Relaxed structures: InGaPSb

In InGaPSb, one In atom in 8 (site 1 of 2) was replaced by Cd or Pb. All runs used one cell of 32 atoms, in which the atoms and the lattice relaxed.

InGaPSb (Pm), relaxed in PBEsol (VASP):
{"group": "Pm", "cell": {"a": 6.018, "b": 4.205, "c": 8.477, "beta": 90.05}, "sites": [["Ga", "1a", 0.0289, 0, 0.5068], ["Ga", "1b", 0.4764, 0.5, 0.7396], ["In", "1a", 0.0269, 0, 0.9925], ["In", "1b", 0.474, 0.5, 0.2608], ["P", "1a", 0.2313, 0, 0.2631], ["P", "1a", 0.2656, 0, 0.7358], ["Sb", "1b", 0.7277, 0.5, 0.9897], ["Sb", "1b", 0.7691, 0.5, 0.5115]]}

Cd substituting for In (site 1 of 2) in InGaPSb (Pm), 1 in 8, relaxed in PBEsol (VASP):
32
Lattice="-6.0731 8.2978 -0.003 -6.0731 -8.2978 -0.003 -6.0688 0 8.435" pbc="T T T"
In -5.943 -4.22 0.059
Sb -7.745 -2.095 0.086
Sb -1.654 -1.937 0.089
Cd -11.798 0 0.063
In -5.912 0 0.055
Sb -1.654 1.937 0.089
Sb -7.745 2.095 0.086
In -5.943 4.22 0.059
P -10.544 -4.134 2.218
Ga -9.249 -2.061 2.223
Ga -3.194 -2.085 2.171
P -4.477 0 2.222
Ga -9.249 2.061 2.223
Ga -3.194 2.085 2.171
P -10.544 4.134 2.218
P -10.512 0 2.261
Sb -13.551 -2.078 4.088
Sb -7.475 -2.079 4.14
Ga -11.968 0 4.146
Sb -13.551 2.078 4.088
Sb -7.475 2.079 4.14
Ga -11.966 -4.148 4.157
Ga -5.893 0 4.159
Ga -11.966 4.148 4.157
In -9.258 -6.238 6.205
P -10.746 -4.16 6.22
P -10.755 0 6.21
P -4.659 0 6.184
P -10.746 4.16 6.22
In -9.258 6.238 6.205
In -9.272 -2.081 6.256
In -9.272 2.081 6.256

Pb substituting for In (site 1 of 2) in InGaPSb (Pm), 1 in 8, relaxed in PBEsol (VASP):
32
Lattice="-5.999 8.4621 -0.0012 -5.999 -8.4621 -0.0012 -5.9973 0 8.5428" pbc="T T T"
In -5.822 -4.196 0.066
Sb -1.668 -2.196 0.092
Sb -7.647 -2.11 0.093
Pb -11.832 0 0.055
In -5.856 0 0.063
Sb -7.647 2.11 0.093
Sb -1.668 2.196 0.092
In -5.822 4.196 0.066
Ga -9.14 -2.137 2.236
Ga -3.152 -2.106 2.243
P -4.403 0 2.221
Ga -9.14 2.137 2.236
Ga -3.152 2.106 2.243
P -10.405 -4.24 2.26
P -10.405 4.24 2.26
P -10.361 0 2.368
Ga -5.83 0 4.143
Ga -11.824 -4.231 4.213
Sb -13.375 -2.116 4.169
Sb -7.376 -2.116 4.17
Sb -13.375 2.116 4.169
Sb -7.376 2.116 4.17
Ga -11.824 4.231 4.213
Ga -11.83 0 4.258
P -4.571 0 6.172
In -9.145 -6.327 6.306
P -10.608 -4.221 6.293
In -9.158 -2.103 6.296
P -10.613 0 6.321
In -9.158 2.103 6.296
P -10.608 4.221 6.293
In -9.145 6.327 6.306
